Relaxed structures: CrTaO4

In CrTaO4, the spins of the Cr atoms were started parallel, alternating in sign from one plane of Cr to the next, or absent. The atoms, the lattice and the sizes of the moments relaxed in each state.

CrTaO4 (I41md), spins ferromagnetic, relaxed in PBEsol (VASP):
{"group": "I4_1md", "cell": {"a": 6.577, "c": 5.969}, "sites": [["Cr", "4a", 0, 0, 0.2505], ["O", "8b", 0, 0.2989, 0.2463], ["O", "8b", 0, 0.3045, 0.7478], ["Ta", "4a", 0, 0, 0.7613]]}

CrTaO4 (I41md), spins alternating (001) planes, relaxed in PBEsol (VASP):
{"group": "I4_1md", "cell": {"a": 6.578, "c": 5.956}, "sites": [["Cr", "4a", 0, 0, 0.4997], ["O", "8b", 0, 0.1958, 0.2527], ["O", "8b", 0, 0.201, 0.753], ["Ta", "4a", 0, 0, 0.9889]]}

CrTaO4 (I41md), no spin, relaxed in PBEsol (VASP):
{"group": "I4_1md", "cell": {"a": 6.581, "c": 5.725}, "sites": [["Cr", "4a", 0, 0, 0.229], ["O", "8b", 0, 0.2856, 0.2596], ["O", "8b", 0, 0.3013, 0.7459], ["Ta", "4a", 0, 0, 0.7599]]}
